Mo2TiSe6 (C2/m)

This crystal was derived from Zr2TiSe6 (C2/m) by replacing Zr by Mo.

Method
Our DFT code relaxed the cell in rVV10, with our DFT code's soft PAW datasets, plane waves to 420 eV, Gaussian smearing of 0.1 eV. That geometry also served for the hybrid HSE06 (our DFT code). A copy was also relaxed with r2SCAN+rVV10 (our DFT code).

Computing times, on virtual CPUs of a shared AMD EPYC server
Method | k-points | One run
rVV10 (our DFT code) | 8×8×4 | 84 s on 1 CPU
r2SCAN+rVV10 (our DFT code) | 8×8×4 | 65 s on 1 CPU
MS-B86bl (VASP) | 8×8×4 | not given
HSE06 (our DFT code) | 8×8×4 | 81 s on 8 CPUs
HISS (our DFT code) | 8×8×4 | 87 s on 8 CPUs
One run is the wall time to compute the 9-atom cell from scratch, at fixed geometry with those k-points, plus any analysis of its bands, orbitals and charges, which differs between methods.

HSE06 tends to make a metal's bands too wide and its moments too large, so a GGA is often nearer to measurement. The density of states is a broadened average over interpolated bands, and can be 20% or more from the value at the Fermi level itself. The geometry comes from the rVV10 functional, which tends to make lattice constants too large, by up to about 3%.

Structure
The crystal is monoclinic, C2/m (No. 12), with a = 13.943 Å, b = 3.416 Å, c = 8.852 Å, β = 111.2°. Its sites are Ti 2a (0, 0, 0); Se 4i (0.0347, 0, 0.308), 4i (0.3190, 0, 0.348), 4i (0.6426, 0, 0.038); Mo 4i (0.3122, 0, 0.631).

Properties
Property | rVV10 | HSE06 | r2SCAN+rVV10
Formation energy (eV/atom) | −0.666 | n/a | −0.834
Volume per atom (Å³) | 21.83 | n/a | 21.28
Bulk modulus (GPa) | 42 | n/a | 40
Density of states at E_F (states/eV per atom) | 0.31 | 0.16 | 0.24
Shear modulus (GPa) | 23 | n/a | 25
Highest phonon at Γ (cm⁻¹) | 309 | n/a | 333

It has no band gap in rVV10, and the states at the Fermi level are mainly Se p and Mo d. It has none in HSE06 or HISS either. With 11×11×5 k-points in place of 8×8×4, rVV10 gives a density of states at E_F of 0.35 states/eV per atom. The tight-binding model GFN1-xTB has no result, as it relaxes the crystal to another structure.

Stability
At 0 K, rVV10 finds it unstable, with imaginary vibration at the zone centre (down to 33i cm⁻¹), though r2SCAN+rVV10 finds no imaginary vibration at the zone centre.